Computed properties of Ir3PtCu2Al10 (Amm2)

This crystal was derived from Ag2CuAl5 (Cmmm; itself made from Al by substitution) by replacing 25% of the Ag by Pt in an ordered pattern, then replacing Ag by Ir.

The geometry is from r2SCAN (VASP, 500 eV cutoff) under symmetry constraints. Values from PBEsol (GPAW) and the machine-learned potential PET-MAD-S 1.6 follow a separate relaxation.

Computing times, on virtual CPUs of a shared Intel Xeon server
Method | k-points | One run
r2SCAN (VASP) | 6×6×6 | not given
PBEsol (GPAW) | 6×6×6 | 2.7 min on 8 CPUs
PET-MAD-S 1.6 | n/a | under 1 s on 1 CPU
One run is the wall time to compute the 16-atom cell from scratch, at fixed geometry with those k-points, plus any analysis of its bands, orbitals and charges, which differs between methods.

The cell's proportions changed by 79% as it relaxed. The density of states is a broadened average over interpolated bands, and can be 20% or more from the value at the Fermi level itself.

The crystal is orthorhombic (Amm2). Its primitive cell in extended XYZ format, in Å:
16
Lattice="0 7.0352 0 5.7944 0 0 0 3.5176 -5.4944" pbc="T T T"
Al 1.465 5.469 -1.399
Al 4.33 5.469 -1.399
Al 0 7.035 -5.481
Al 2.897 3.518 -0.023
Al 1.457 5.132 -4.095
Al 4.337 5.132 -4.095
Al 1.465 1.566 -1.399
Al 4.33 1.566 -1.399
Al 1.457 8.938 -4.095
Al 4.337 8.938 -4.095
Cu 0 7.035 -0.006
Cu 2.897 3.518 -5.459
Pt 0 3.518 -2.56
Ir 2.897 3.518 -2.572
Ir 0 7.035 -2.928
Ir 2.897 7.035 -2.947

Method | Formation energy (eV/atom) | Volume per atom (Å³) | Density of states within 0.4 eV of E_F (states/eV per atom)
r2SCAN | −0.603 | 14.00 | 0.27
PBEsol | −0.530 | 14.05 | 0.29
PET-MAD-S 1.6 | −0.596 | 14.00 | n/a

It has no band gap in r2SCAN.

At 0 K, PET-MAD-S 1.6 finds it unstable, with imaginary vibration at the zone centre (down to 42i cm⁻¹).